Relaxed structures: Hf5S6Te4

In Hf5S6Te4, every Hf atom was replaced by Ti, Zr or Sn. Each began in the structure of Hf5S6Te4, and the atoms and the lattice relaxed within its symmetry.

Ti5S6Te4 (P3m1), relaxed in rev-vdW-DF2 (VASP):
{"group": "P3m1", "cell": {"a": 3.522, "c": 30.9}, "sites": [["S", "1b", "1/3", "2/3", 0.4679], ["S", "1b", "1/3", "2/3", 0.6487], ["S", "1c", "2/3", "1/3", 0.1472], ["S", "1c", "2/3", "1/3", 0.5598], ["S", "1c", "2/3", "1/3", 0.7407], ["S", "1c", "2/3", "1/3", 0.9439], ["Te", "1b", "1/3", "2/3", 0.0468], ["Te", "1b", "1/3", "2/3", 0.2502], ["Te", "1b", "1/3", "2/3", 0.8432], ["Te", "1c", "2/3", "1/3", 0.3653], ["Ti", "1a", 0, 0, 0.1884], ["Ti", "1a", 0, 0, 0.4273], ["Ti", "1a", 0, 0, 0.6043], ["Ti", "1a", 0, 0, 0.7812], ["Ti", "1a", 0, 0, 0.985]]}

Zr5S6Te4 (P3m1), relaxed in rev-vdW-DF2 (VASP):
{"group": "P3m1", "cell": {"a": 3.763, "c": 31.17}, "sites": [["S", "1b", "1/3", "2/3", 0.4634], ["S", "1b", "1/3", "2/3", 0.6477], ["S", "1c", "2/3", "1/3", 0.1489], ["S", "1c", "2/3", "1/3", 0.557], ["S", "1c", "2/3", "1/3", 0.7414], ["S", "1c", "2/3", "1/3", 0.9451], ["Te", "1b", "1/3", "2/3", 0.0504], ["Te", "1b", "1/3", "2/3", 0.2543], ["Te", "1b", "1/3", "2/3", 0.8463], ["Te", "1c", "2/3", "1/3", 0.3584], ["Zr", "1a", 0, 0, 0.1919], ["Zr", "1a", 0, 0, 0.4209], ["Zr", "1a", 0, 0, 0.6024], ["Zr", "1a", 0, 0, 0.7838], ["Zr", "1a", 0, 0, 0.988]]}

Sn5S6Te4 (P3m1), relaxed in rev-vdW-DF2 (VASP):
{"group": "P3m1", "cell": {"a": 3.825, "c": 31.031}, "sites": [["S", "1b", "1/3", "2/3", 0.4682], ["S", "1b", "1/3", "2/3", 0.6484], ["S", "1c", "2/3", "1/3", 0.1463], ["S", "1c", "2/3", "1/3", 0.5556], ["S", "1c", "2/3", "1/3", 0.7364], ["S", "1c", "2/3", "1/3", 0.9418], ["Sn", "1a", 0, 0, 0.1937], ["Sn", "1a", 0, 0, 0.4217], ["Sn", "1a", 0, 0, 0.602], ["Sn", "1a", 0, 0, 0.783], ["Sn", "1a", 0, 0, 0.9892], ["Te", "1b", "1/3", "2/3", 0.0522], ["Te", "1b", "1/3", "2/3", 0.2578], ["Te", "1b", "1/3", "2/3", 0.846], ["Te", "1c", "2/3", "1/3", 0.3578]]}

Ti5S6Te4 (P3m1), held on the lattice of Hf5S6Te4, relaxed in r2SCAN+D3(BJ) (VASP):
{"group": "P3m1", "cell": {"a": 3.749, "c": 31.368}, "sites": [["S", "1b", "1/3", "2/3", 0.4627], ["S", "1b", "1/3", "2/3", 0.6443], ["S", "1c", "2/3", "1/3", 0.1524], ["S", "1c", "2/3", "1/3", 0.5636], ["S", "1c", "2/3", "1/3", 0.7452], ["S", "1c", "2/3", "1/3", 0.9489], ["Te", "1b", "1/3", "2/3", 0.043], ["Te", "1b", "1/3", "2/3", 0.2466], ["Te", "1b", "1/3", "2/3", 0.8391], ["Te", "1c", "2/3", "1/3", 0.3689], ["Ti", "1a", 0, 0, 0.1885], ["Ti", "1a", 0, 0, 0.4271], ["Ti", "1a", 0, 0, 0.6039], ["Ti", "1a", 0, 0, 0.7809], ["Ti", "1a", 0, 0, 0.9849]]}

Ti5S6Te4 (P3m1), held on the lattice of Hf5S6Te4, relaxed in rev-vdW-DF2 (VASP):
{"group": "P3m1", "cell": {"a": 3.73, "c": 31.231}, "sites": [["S", "1b", "1/3", "2/3", 0.4634], ["S", "1b", "1/3", "2/3", 0.6449], ["S", "1c", "2/3", "1/3", 0.1518], ["S", "1c", "2/3", "1/3", 0.5626], ["S", "1c", "2/3", "1/3", 0.7445], ["S", "1c", "2/3", "1/3", 0.9484], ["Te", "1b", "1/3", "2/3", 0.0442], ["Te", "1b", "1/3", "2/3", 0.2476], ["Te", "1b", "1/3", "2/3", 0.84], ["Te", "1c", "2/3", "1/3", 0.3679], ["Ti", "1a", 0, 0, 0.1883], ["Ti", "1a", 0, 0, 0.4273], ["Ti", "1a", 0, 0, 0.6037], ["Ti", "1a", 0, 0, 0.7805], ["Ti", "1a", 0, 0, 0.9849]]}
